Relaxed structures: AgRu

The crystal structure of AgRu was changed from P4/mmm to CsCl type or CuPt type. The composition was held, and the atoms and the lattice relaxed within each structure's symmetry.

AgRu (P4/mmm), spin-polarized, unstable to distortion according to a learned potential, relaxed in vdW-DF2 (VASP):
{"group": "P4/mmm", "cell": {"a": 2.711, "c": 4.717}, "sites": [["Ag", "1d", 0.5, 0.5, 0.5], ["Ru", "1a", 0, 0, 0]]}

AgRu (P4/mmm), spin-polarized, unstable to distortion according to a learned potential, relaxed in MS2 (VASP) (doubtful):
{"group": "P4/mmm", "cell": {"a": 2.654, "c": 4.305}, "sites": [["Ag", "1d", 0.5, 0.5, 0.5], ["Ru", "1a", 0, 0, 0]]}

AgRu (P4/mmm), spin-polarized, unstable to distortion according to a learned potential, relaxed in AM05 (SIESTA):
{"group": "P4/mmm", "cell": {"a": 2.618, "c": 4.364}, "sites": [["Ag", "1d", 0.5, 0.5, 0.5], ["Ru", "1a", 0, 0, 0]]}

AgRu (Pm-3m), unstable to distortion according to a learned potential, relaxed in PBEsol (GPAW):
{"group": "Pm-3m", "cell": {"a": 3.103}, "sites": [["Ag", "1a", 0, 0, 0], ["Ru", "1b", 0.5, 0.5, 0.5]]}

AgRu (Pm-3m), unstable to distortion according to a learned potential, relaxed in vdW-DF2 (VASP):
{"group": "Pm-3m", "cell": {"a": 3.257}, "sites": [["Ag", "1a", 0, 0, 0], ["Ru", "1b", 0.5, 0.5, 0.5]]}

AgRu (Pm-3m), unstable to distortion according to a learned potential, relaxed in AM05 (SIESTA):
{"group": "Pm-3m", "cell": {"a": 3.105}, "sites": [["Ag", "1a", 0, 0, 0], ["Ru", "1b", 0.5, 0.5, 0.5]]}

AgRu (R-3m), relaxed in vdW-DF2 (VASP):
{"group": "R-3m", "cell": {"a": 2.82, "c": 14.919}, "sites": [["Ag", "3a", 0, 0, 0], ["Ru", "3b", 0, 0, 0.5]]}

AgRu (R-3m), relaxed in MS2 (VASP):
{"group": "R-3m", "cell": {"a": 2.708, "c": 14.037}, "sites": [["Ag", "3a", 0, 0, 0], ["Ru", "3b", 0, 0, 0.5]]}

AgRu (R-3m), relaxed in AM05 (SIESTA):
{"group": "R-3m", "cell": {"a": 2.711, "c": 13.985}, "sites": [["Ag", "3a", 0, 0, 0], ["Ru", "3b", 0, 0, 0.5]]}
